Relaxed structures: WP2

Shear strain was applied to WP2 between [100] and [001]. The strain is the decrease of the right angle between them, in hundredths of a radian. Only the atoms relaxed in the strained cells.

WP2 (Cmc21), +1.2% shear strain between [100] and [001], relaxed in r2SCAN (VASP):
{"group": "Cc", "cell": {"a": 3.184, "b": 11.165, "c": 4.989, "beta": 90.69}, "sites": [["P", "4a", 0.0023, 0.2996, 0.8009], ["P", "4a", 0.4984, 0.0693, 0.617], ["W", "4a", 0.4992, 0.4067, 0.4991]]}

WP2 (Cmc21), +1.2% shear strain between [100] and [001], relaxed in PBEsol (GPAW):
{"group": "Cc", "cell": {"a": 3.152, "b": 11.144, "c": 4.96, "beta": 90.69}, "sites": [["P", "4a", 0.0028, 0.2969, 0.7993], ["P", "4a", 0.498, 0.0701, 0.6172], ["W", "4a", 0.4992, 0.4068, 0.5004]]}

WP2 (Cmc21), +2.4% shear strain between [100] and [001], relaxed in r2SCAN (VASP):
{"group": "Cc", "cell": {"a": 3.185, "b": 11.165, "c": 4.989, "beta": 91.38}, "sites": [["P", "4a", 0.0047, 0.2996, 0.8009], ["P", "4a", 0.4968, 0.0693, 0.6169], ["W", "4a", 0.4985, 0.4067, 0.4992]]}

WP2 (Cmc21), +2.4% shear strain between [100] and [001], relaxed in PBEsol (GPAW):
{"group": "Cc", "cell": {"a": 3.152, "b": 11.144, "c": 4.96, "beta": 91.38}, "sites": [["P", "4a", 0.0056, 0.2969, 0.7994], ["P", "4a", 0.4959, 0.0701, 0.6171], ["W", "4a", 0.4984, 0.4068, 0.5005]]}

WP2 (Cmc21), +3.6% shear strain between [100] and [001], relaxed in r2SCAN (VASP):
{"group": "Cc", "cell": {"a": 3.185, "b": 11.165, "c": 4.99, "beta": 92.06}, "sites": [["P", "4a", 0.007, 0.2996, 0.801], ["P", "4a", 0.4953, 0.0693, 0.6167], ["W", "4a", 0.4977, 0.4067, 0.4993]]}

WP2 (Cmc21), +3.6% shear strain between [100] and [001], relaxed in PBEsol (GPAW):
{"group": "Cc", "cell": {"a": 3.152, "b": 11.144, "c": 4.961, "beta": 92.06}, "sites": [["P", "4a", 0.0084, 0.2969, 0.7994], ["P", "4a", 0.4939, 0.0701, 0.6169], ["W", "4a", 0.4976, 0.4068, 0.5007]]}
